Relaxed structures: TiMo3N4

Biaxial strain was applied to TiMo3N4 in the (11-20) plane. Positive strain is tensile. The atoms and the rest of the lattice relaxed, so that the only stress is the imposed one.

TiMo3N4 (P-6m2), +1% biaxial strain in the (11-20) plane, relaxed in r2SCAN (VASP):
{"group": "Amm2", "cell": {"a": 11.439, "b": 2.831, "c": 4.982}, "sites": [["Mo", "2a", 0, 0, 0.0014], ["Mo", "4c", 0.2545, 0, 0.9996], ["N", "4c", 0.1182, 0, 0.6685], ["N", "4c", 0.3772, 0, 0.3317], ["Ti", "2b", 0.5, 0, 0.9992]]}

TiMo3N4 (P-6m2), +1% biaxial strain in the (11-20) plane, relaxed in PBE (VASP):
{"group": "Amm2", "cell": {"a": 11.447, "b": 2.84, "c": 4.998}, "sites": [["Mo", "2a", 0, 0, 0.0014], ["Mo", "4c", 0.2542, 0, 0.9995], ["N", "4c", 0.1188, 0, 0.6686], ["N", "4c", 0.3767, 0, 0.3316], ["Ti", "2b", 0.5, 0, 0.9991]]}

TiMo3N4 (P-6m2), +2% biaxial strain in the (11-20) plane, relaxed in r2SCAN (VASP):
{"group": "Amm2", "cell": {"a": 11.553, "b": 2.815, "c": 5.031}, "sites": [["Mo", "2a", 0, 0, 0.0028], ["Mo", "4c", 0.2548, 0, 0.9994], ["N", "4c", 0.1175, 0, 0.6699], ["N", "4c", 0.3769, 0, 0.3303], ["Ti", "2b", 0.5, 0, 0.9981]]}

TiMo3N4 (P-6m2), +2% biaxial strain in the (11-20) plane, relaxed in PBE (VASP):
{"group": "Amm2", "cell": {"a": 11.56, "b": 2.825, "c": 5.048}, "sites": [["Mo", "2a", 0, 0, 0.0028], ["Mo", "4c", 0.2544, 0, 0.9992], ["N", "4c", 0.1182, 0, 0.6701], ["N", "4c", 0.3763, 0, 0.3303], ["Ti", "2b", 0.5, 0, 0.998]]}

TiMo3N4 (P-6m2), +3% biaxial strain in the (11-20) plane, relaxed in r2SCAN (VASP):
{"group": "Amm2", "cell": {"a": 11.666, "b": 2.802, "c": 5.08}, "sites": [["Mo", "2a", 0, 0, 0.004], ["Mo", "4c", 0.2551, 0, 0.9994], ["N", "4c", 0.1168, 0, 0.6709], ["N", "4c", 0.3765, 0, 0.3293], ["Ti", "2b", 0.5, 0, 0.9967]]}

TiMo3N4 (P-6m2), +3% biaxial strain in the (11-20) plane, relaxed in PBE (VASP):
{"group": "Amm2", "cell": {"a": 11.674, "b": 2.812, "c": 5.097}, "sites": [["Mo", "2a", 0, 0, 0.0041], ["Mo", "4c", 0.2547, 0, 0.9992], ["N", "4c", 0.1174, 0, 0.6711], ["N", "4c", 0.3758, 0, 0.3293], ["Ti", "2b", 0.5, 0, 0.9967]]}

TiMo3N4 (P-6m2), +3% biaxial strain in the (11-20) plane, other dimensions held, relaxed in r2SCAN (VASP):
{"group": "Amm2", "cell": {"a": 11.666, "b": 2.848, "c": 5.08}, "sites": [["Mo", "2a", 0, 0, 0.0025], ["Mo", "4c", 0.255, 0, 0.9997], ["N", "4c", 0.1164, 0, 0.6693], ["N", "4c", 0.3762, 0, 0.3308], ["Ti", "2b", 0.5, 0, 0.9979]]}

TiMo3N4 (P-6m2), +3% biaxial strain in the (11-20) plane, other dimensions held, relaxed in PBE (VASP):
{"group": "Amm2", "cell": {"a": 11.674, "b": 2.857, "c": 5.097}, "sites": [["Mo", "2a", 0, 0, 0.0025], ["Mo", "4c", 0.2546, 0, 0.9996], ["N", "4c", 0.117, 0, 0.6694], ["N", "4c", 0.3754, 0, 0.3309], ["Ti", "2b", 0.5, 0, 0.9978]]}
